Crystal record: HfNbSiGe (P21/m)

This crystal was modelled from HfTiSiGe (Pm; itself made from TiSi by substitution) by replacing Ti by Nb.

r2SCAN: meta-GGA DFT (VASP), gave the structure
PET-OMat-S: machine-learned potential, relaxed for itself

Computing times, on virtual CPUs of a shared Intel Xeon server
Method | k-points | One run
r2SCAN (VASP) | 7×9×5 | not given
r2SCAN (GPAW) | 7×9×5 | 3.2 min on 8 CPUs
PET-OMat-S | n/a | under 1 s on 1 CPU
One run is the wall time to compute the 8-atom cell from scratch, at fixed geometry with those k-points, plus any analysis of its bands, orbitals and charges, which differs between methods.

The density of states is a broadened average over interpolated bands, and can be 20% or more from the value at the Fermi level itself.

The crystal is monoclinic (P21/m). Its primitive cell in POSCAR format:
HfNbSiGe
1.0
5.1659 0 0.0039
0 3.7318 0
-2.5319 0 6.9332
Si Nb Ge Hf
2 2 2 2
Direct
0.3551 0 0.2906
0.0434 0.5 0.2094
0.4679 0.5 0.5529
0.9306 0 0.9471
0.3862 0 0.7908
0.0123 0.5 0.7092
0.9028 0 0.4198
0.4957 0.5 0.0802

At 0 K, PET-OMat-S finds no imaginary vibration in a supercell of 32 atoms.

Method | Formation energy (eV/atom) | Volume per atom (Å³) | Bulk modulus (GPa) | Density of states at E_F (states/eV per atom)
r2SCAN | −0.614 | 16.71 | n/a | 0.39
PET-OMat-S | −0.586 | 17.03 | 148 | n/a

It has no band gap in r2SCAN, and the states at the Fermi level are mainly Nb d and Hf d.